Computed properties of AgNbWAl9 (Fmm2)

This crystal was derived from TiNbWAl9 (Fmm2; itself made from TiAl3 by substitution) by replacing Ti by Ag.

We optimised the atoms and lattice with plane-wave PBEsol, keeping the symmetry. For comparison we relaxed it with the hybrid HSE06, the machine-learned potential PET-OMAD-S and r2SCAN.

Computing times, on virtual CPUs of a shared AMD EPYC server
Method | k-points | One run
PBEsol | 8×8×8 | 96 s on 1 CPU
r2SCAN | 8×8×8 | 2.4 min on 1 CPU
HSE06 | 8×8×8 | 79 s on 12 CPUs
PET-OMAD-S | n/a | under 1 s on 1 CPU
One run is the wall time to compute the 12-atom cell from scratch, at fixed geometry with those k-points, plus any analysis of its bands, orbitals and charges, which differs between methods.

A machine-learned potential finds that this structure, once disturbed, distorts and gains at least 10 meV per atom. HSE06 tends to make a metal's bands too wide and its moments too large, so a GGA is often nearer to measurement. The density of states is a broadened average over interpolated bands, and can be 20% or more from the value at the Fermi level itself.

data_AgNbWAl9
_symmetry_space_group_name_H-M 'Fmm2'
_symmetry_Int_Tables_number 42
_cell_length_a 5.493
_cell_length_b 8.322
_cell_length_c 16.43
_cell_angle_alpha 90
_cell_angle_beta 90
_cell_angle_gamma 90
loop_
_atom_site_label
_atom_site_fract_x
_atom_site_fract_y
_atom_site_fract_z
Al1 0 0 0.5009
Al2 0.25 0.25 0.418
Al3 0 0 0.8306
Al4 0.25 0.25 0.2473
Al5 0 0 0.1687
Al6 0.25 0.25 0.0837
Ag1 0 0 0.3367
Nb1 0 0 0.0013
W1 0 0 0.664

Formation energy (eV/atom): PBEsol gives −0.143, HSE06 gives −0.164, PET-OMAD-S gives −0.152, r2SCAN gives −0.153
Volume per atom (Å³): PBEsol gives 15.65, HSE06 gives 15.77, PET-OMAD-S gives 15.68, r2SCAN gives 15.70
Density of states within 0.4 eV of E_F (states/eV per atom): PBEsol gives 0.36, HSE06 gives 0.25, r2SCAN gives 0.31
Highest phonon at Γ (cm⁻¹): PBEsol gives 365, PET-OMAD-S gives 356

It has no band gap in PBEsol. It has none in HSE06 either.

At 0 K, PBEsol finds it unstable, with imaginary vibration at the zone centre (down to 52i cm⁻¹).